Relaxed structures: Zr6FeBi2

In Zr6FeBi2, one Bi atom in 6 was replaced by Sn or Sb. All runs used one cell of 27 atoms, in which the atoms and the lattice relaxed.

Zr6FeBi2 (P31m), relaxed in HSE06 (doubtful: a reported test of magnetic order or of stability may not show what is said of it):
{"group": "P31m", "cell": {"a": 7.925, "c": 3.611}, "sites": [["Bi", "2b", "1/3", "2/3", 0.5], ["Fe", "1a", 0, 0, 0.0007], ["Zr", "3c", 0, 0.3936, 0.0001], ["Zr", "3c", 0, 0.7649, 0.4997]]}

Sn substituting for Bi in Zr6FeBi2 (P31m), 1 in 6, relaxed in r2SCAN (doubtful: a reported test of magnetic order or of stability may not show what is said of it):
{"group": "R3", "cell": {"a": 13.65, "c": 11.079}, "sites": [["Bi", "3a", 0, 0, 0.4974], ["Bi", "3a", 0, 0, 0.833], ["Bi", "9b", 0.0001, 0.6661, 0.5001], ["Fe", "9b", 0.021, 0.344, 0], ["Sn", "3a", 0, 0, 0.1682], ["Zr", "9b", 0.0759, 0.4876, 0.172], ["Zr", "9b", 0.0767, 0.2547, 0.8287], ["Zr", "9b", 0.0778, 0.253, 0.1663], ["Zr", "9b", 0.1986, 0.1285, 0], ["Zr", "9b", 0.2015, 0.737, 0.3343], ["Zr", "9b", 0.2053, 0.7445, 0.999]]}

Sn substituting for Bi in Zr6FeBi2 (P31m), 1 in 6, relaxed in PBEsol:
{"group": "R3", "cell": {"a": 13.58, "c": 10.791}, "sites": [["Bi", "3a", 0, 0, 0.1681], ["Bi", "3a", 0, 0, 0.8316], ["Bi", "9b", 0.0004, 0.6662, 0.4999], ["Fe", "9b", 0.001, 0.334, 0.3336], ["Sn", "3a", 0, 0, 0.5], ["Zr", "9b", 0.0782, 0.2526, 0.4993], ["Zr", "9b", 0.0784, 0.2548, 0.8343], ["Zr", "9b", 0.0785, 0.4908, 0.8331], ["Zr", "9b", 0.2016, 0.1297, 0.3353], ["Zr", "9b", 0.2019, 0.1297, 0.6644], ["Zr", "9b", 0.2024, 0.1298, 0.0002]]}

Sn substituting for Bi in Zr6FeBi2 (P31m), 1 in 6, relaxed in HSE06 (doubtful: a reported test of magnetic order or of stability may not show what is said of it):
{"group": "R3", "cell": {"a": 13.544, "c": 11.199}, "sites": [["Bi", "3a", 0, 0, 0.4982], ["Bi", "3a", 0, 0, 0.8327], ["Bi", "9b", 0.0007, 0.6682, 0.833], ["Fe", "9b", 0.0343, 0.3507, 0.9999], ["Sn", "3a", 0, 0, 0.1677], ["Zr", "9b", 0.0746, 0.4863, 0.1685], ["Zr", "9b", 0.0753, 0.2543, 0.833], ["Zr", "9b", 0.0776, 0.2535, 0.1662], ["Zr", "9b", 0.1988, 0.1284, 0.9994], ["Zr", "9b", 0.2017, 0.1316, 0.6676], ["Zr", "9b", 0.2056, 0.7466, 0.9994]]}

Sb substituting for Bi in Zr6FeBi2 (P31m), 1 in 6, relaxed in r2SCAN (doubtful: a reported test of magnetic order or of stability may not show what is said of it):
{"group": "R3", "cell": {"a": 13.658, "c": 11.029}, "sites": [["Bi", "3a", 0, 0, 0.5016], ["Bi", "3a", 0, 0, 0.8323], ["Bi", "9b", 0.0015, 0.667, 0.1666], ["Fe", "9b", 0.0155, 0.3399, 0.3337], ["Sb", "3a", 0, 0, 0.1657], ["Zr", "9b", 0.0766, 0.4889, 0.503], ["Zr", "9b", 0.0768, 0.2529, 0.1616], ["Zr", "9b", 0.0781, 0.2552, 0.5021], ["Zr", "9b", 0.1981, 0.1286, 0.3292], ["Zr", "9b", 0.1998, 0.1309, 0.0029], ["Zr", "9b", 0.2038, 0.7431, 0.3345]]}

Sb substituting for Bi in Zr6FeBi2 (P31m), 1 in 6, relaxed in PBEsol:
{"group": "R3", "cell": {"a": 13.569, "c": 10.788}, "sites": [["Bi", "3a", 0, 0, 0.1661], ["Bi", "3a", 0, 0, 0.8337], ["Bi", "9b", 0.0004, 0.6676, 0.8333], ["Fe", "9b", 0.0016, 0.3333, 0.6668], ["Sb", "3a", 0, 0, 0.4999], ["Zr", "9b", 0.0781, 0.4907, 0.8339], ["Zr", "9b", 0.0783, 0.2547, 0.8343], ["Zr", "9b", 0.0784, 0.2526, 0.4985], ["Zr", "9b", 0.1998, 0.1293, 0.664], ["Zr", "9b", 0.1999, 0.1294, 0.3357], ["Zr", "9b", 0.2031, 0.7398, 0.6669]]}

Sb substituting for Bi in Zr6FeBi2 (P31m), 1 in 6, relaxed in HSE06 (doubtful: a reported test of magnetic order or of stability may not show what is said of it):
{"group": "R3", "cell": {"a": 13.544, "c": 11.172}, "sites": [["Bi", "3a", 0, 0, 0.1659], ["Bi", "3a", 0, 0, 0.8357], ["Bi", "9b", 0.0017, 0.668, 0.4994], ["Fe", "9b", 0.0324, 0.3491, 0.6667], ["Sb", "3a", 0, 0, 0.4989], ["Zr", "9b", 0.075, 0.4871, 0.8342], ["Zr", "9b", 0.0751, 0.2522, 0.4991], ["Zr", "9b", 0.0775, 0.4889, 0.5011], ["Zr", "9b", 0.1976, 0.1282, 0.6623], ["Zr", "9b", 0.1997, 0.1311, 0.336], ["Zr", "9b", 0.2045, 0.7469, 0.6678]]}
